Relaxed structures: LiCrPBr

Films of LiCrPBr with (11-20) faces were cut to different thicknesses. Each has the bulk's composition, and bare surfaces. Indices refer to the conventional cell of the ordered crystal (P3m1). The in-plane lattice was held at the bulk's, and all atoms relaxed.

The (11-20) surface of LiCrPBr (P3m1), 3.5 Å film, spin-polarized, relaxed in PBEsol (VASP):
8
Lattice="6.4752 0 0 0 6.096 0 0 0 14.7597" pbc="T T F"
Br 4.916 4.571 6.197
P 1.466 1.523 6.363
Cr 0.19 0.002 7.384
Li 3.141 0 7.38
Cr 0.19 3.05 7.376
Li 3.141 3.048 7.379
P 1.466 4.571 8.397
Br 4.916 1.523 8.563

The (11-20) surface of LiCrPBr (P3m1), 5.3 Å film, spin-polarized, relaxed in PBEsol (VASP):
12
Lattice="6.4752 0 0 0 6.096 0 0 0 16.5195" pbc="T T F"
Br 4.809 4.641 5.935
P 1.226 1.356 6.361
Li 3.073 3.023 6.62
Cr 0.204 3.257 6.801
Cr 0.54 0.438 8.26
Br 4.59 1.707 8.26
P 1.566 4.428 8.26
Li 3.82 5.446 8.26
Cr 0.204 3.257 9.718
Li 3.073 3.023 9.9
P 1.226 1.356 10.158
Br 4.809 4.641 10.584

The (11-20) surface of LiCrPBr (P3m1), 7.0 Å film, spin-polarized, relaxed in PBEsol (VASP):
16
Lattice="6.4752 0 0 0 6.096 0 0 0 18.2792" pbc="T T F"
Br 4.502 3.884 5.856
P 1.41 1.79 6.387
Li 3.115 5.903 6.534
Cr 0.098 3.48 7.12
Li 3.175 2.885 7.967
Cr 0.717 0.787 8.182
Br 4.773 0.829 8.21
P 1.635 4.827 8.257
P 1.635 1.779 10.022
Cr 0.717 3.835 10.097
Br 4.773 3.877 10.069
Li 3.175 5.933 10.312
Cr 0.098 0.432 11.159
Li 3.115 2.855 11.745
P 1.41 4.838 11.892
Br 4.502 0.836 12.423
